Relaxed structures: Ba2TiSnO6

In Ba2TiSnO6 at 6 GPa, every Ti atom was replaced by Zr, Hf or Pb. Each began in the structure of Ba2TiSnO6, and the atoms and the lattice relaxed at 6 GPa within its symmetry.

Ba2ZrSnO6 (Fm-3m), at 6 GPa, relaxed in PBEsol (GPAW):
{"group": "Fm-3m", "cell": {"a": 8.201}, "sites": [["Ba", "8c", 0.25, 0.25, 0.25], ["O", "24e", 0, 0, 0.2508], ["Sn", "4b", 0, 0, 0.5], ["Zr", "4a", 0, 0, 0]]}

Ba2PbSnO6 (Fm-3m), at 6 GPa, relaxed in PBEsol (GPAW):
{"group": "Fm-3m", "cell": {"a": 8.288}, "sites": [["Ba", "8c", 0.25, 0.25, 0.25], ["O", "24e", 0, 0, 0.2553], ["Pb", "4a", 0, 0, 0], ["Sn", "4b", 0, 0, 0.5]]}
